Relaxed structures: PdAl

In PdAl, one Pd atom in 16 was replaced by Fe, Sb or Bi. All runs used one cell of 32 atoms, in which the atoms and the lattice relaxed.

Fe substituting for Pd in PdAl (Pm-3m), 1 in 16, spin-polarized, relaxed in r2SCAN:
{"group": "Fm-3m", "cell": {"a": 12.176}, "sites": [["Al", "32f", 0.1221, 0.1221, 0.1221], ["Al", "32f", 0.1253, 0.1253, 0.3747], ["Fe", "4a", 0, 0, 0], ["Pd", "4b", 0, 0, 0.5], ["Pd", "8c", 0.25, 0.25, 0.25], ["Pd", "24d", 0, 0.25, 0.25], ["Pd", "24e", 0, 0, 0.2506]]}

Fe substituting for Pd in PdAl (Pm-3m), 1 in 16, spin-polarized, relaxed in PBEsol:
{"group": "Fm-3m", "cell": {"a": 12.127}, "sites": [["Al", "32f", 0.1217, 0.1217, 0.1217], ["Al", "32f", 0.1249, 0.1249, 0.3751], ["Fe", "4a", 0, 0, 0], ["Pd", "4b", 0, 0, 0.5], ["Pd", "8c", 0.25, 0.25, 0.25], ["Pd", "24d", 0, 0.25, 0.25], ["Pd", "24e", 0, 0, 0.2474]]}

Fe substituting for Pd in PdAl (Pm-3m), 1 in 16, spin-polarized, relaxed in r2SCAN+rVV10:
{"group": "Fm-3m", "cell": {"a": 12.144}, "sites": [["Al", "32f", 0.1221, 0.1221, 0.1221], ["Al", "32f", 0.1253, 0.1253, 0.3747], ["Fe", "4a", 0, 0, 0], ["Pd", "4b", 0, 0, 0.5], ["Pd", "8c", 0.25, 0.25, 0.25], ["Pd", "24d", 0, 0.25, 0.25], ["Pd", "24e", 0, 0, 0.2506]]}

Fe substituting for Pd in PdAl (Pm-3m), 1 in 16, spin-polarized, relaxed in HSE06:
{"group": "Fm-3m", "cell": {"a": 12.187}, "sites": [["Al", "32f", 0.1224, 0.1224, 0.1224], ["Al", "32f", 0.1254, 0.1254, 0.3746], ["Fe", "4a", 0, 0, 0], ["Pd", "4b", 0, 0, 0.5], ["Pd", "8c", 0.25, 0.25, 0.25], ["Pd", "24d", 0, 0.25, 0.25], ["Pd", "24e", 0, 0, 0.2516]]}

Sb substituting for Pd in PdAl (Pm-3m), 1 in 16, relaxed in r2SCAN:
{"group": "Fm-3m", "cell": {"a": 12.316}, "sites": [["Al", "32f", 0.1232, 0.1232, 0.3768], ["Al", "32f", 0.1323, 0.1323, 0.1323], ["Pd", "4b", 0, 0, 0.5], ["Pd", "8c", 0.25, 0.25, 0.25], ["Pd", "24d", 0, 0.25, 0.25], ["Pd", "24e", 0, 0, 0.2504], ["Sb", "4a", 0, 0, 0]]}

Sb substituting for Pd in PdAl (Pm-3m), 1 in 16, relaxed in PBEsol:
{"group": "Fm-3m", "cell": {"a": 12.281}, "sites": [["Al", "32f", 0.1232, 0.1232, 0.3768], ["Al", "32f", 0.1323, 0.1323, 0.1323], ["Pd", "4b", 0, 0, 0.5], ["Pd", "8c", 0.25, 0.25, 0.25], ["Pd", "24d", 0, 0.25, 0.25], ["Pd", "24e", 0, 0, 0.25], ["Sb", "4a", 0, 0, 0]]}

Sb substituting for Pd in PdAl (Pm-3m), 1 in 16, relaxed in r2SCAN+rVV10:
{"group": "Fm-3m", "cell": {"a": 12.283}, "sites": [["Al", "32f", 0.1232, 0.1232, 0.3768], ["Al", "32f", 0.1322, 0.1322, 0.1322], ["Pd", "4b", 0, 0, 0.5], ["Pd", "8c", 0.25, 0.25, 0.25], ["Pd", "24d", 0, 0.25, 0.25], ["Pd", "24e", 0, 0, 0.2503], ["Sb", "4a", 0, 0, 0]]}

Sb substituting for Pd in PdAl (Pm-3m), 1 in 16, relaxed in HSE06:
{"group": "Fm-3m", "cell": {"a": 12.321}, "sites": [["Al", "32f", 0.1229, 0.1229, 0.3771], ["Al", "32f", 0.1325, 0.1325, 0.1325], ["Pd", "4b", 0, 0, 0.5], ["Pd", "8c", 0.25, 0.25, 0.25], ["Pd", "24d", 0, 0.25, 0.25], ["Pd", "24e", 0, 0, 0.2501], ["Sb", "4a", 0, 0, 0]]}

Bi substituting for Pd in PdAl (Pm-3m), 1 in 16, relaxed in r2SCAN:
{"group": "Fm-3m", "cell": {"a": 12.356}, "sites": [["Al", "32f", 0.123, 0.123, 0.377], ["Al", "32f", 0.1338, 0.1338, 0.1338], ["Bi", "4a", 0, 0, 0], ["Pd", "4b", 0, 0, 0.5], ["Pd", "8c", 0.25, 0.25, 0.25], ["Pd", "24d", 0, 0.25, 0.25], ["Pd", "24e", 0, 0, 0.2516]]}

Bi substituting for Pd in PdAl (Pm-3m), 1 in 16, relaxed in PBEsol:
{"group": "Fm-3m", "cell": {"a": 12.319}, "sites": [["Al", "32f", 0.1229, 0.1229, 0.3771], ["Al", "32f", 0.1337, 0.1337, 0.1337], ["Bi", "4a", 0, 0, 0], ["Pd", "4b", 0, 0, 0.5], ["Pd", "8c", 0.25, 0.25, 0.25], ["Pd", "24d", 0, 0.25, 0.25], ["Pd", "24e", 0, 0, 0.2511]]}

Bi substituting for Pd in PdAl (Pm-3m), 1 in 16, relaxed in r2SCAN+rVV10:
{"group": "Fm-3m", "cell": {"a": 12.322}, "sites": [["Al", "32f", 0.123, 0.123, 0.377], ["Al", "32f", 0.1337, 0.1337, 0.1337], ["Bi", "4a", 0, 0, 0], ["Pd", "4b", 0, 0, 0.5], ["Pd", "8c", 0.25, 0.25, 0.25], ["Pd", "24d", 0, 0.25, 0.25], ["Pd", "24e", 0, 0, 0.2514]]}

Bi substituting for Pd in PdAl (Pm-3m), 1 in 16, relaxed in HSE06:
{"group": "Fm-3m", "cell": {"a": 12.36}, "sites": [["Al", "32f", 0.1227, 0.1227, 0.3773], ["Al", "32f", 0.134, 0.134, 0.134], ["Bi", "4a", 0, 0, 0], ["Pd", "4b", 0, 0, 0.5], ["Pd", "8c", 0.25, 0.25, 0.25], ["Pd", "24d", 0, 0.25, 0.25], ["Pd", "24e", 0, 0, 0.2513]]}
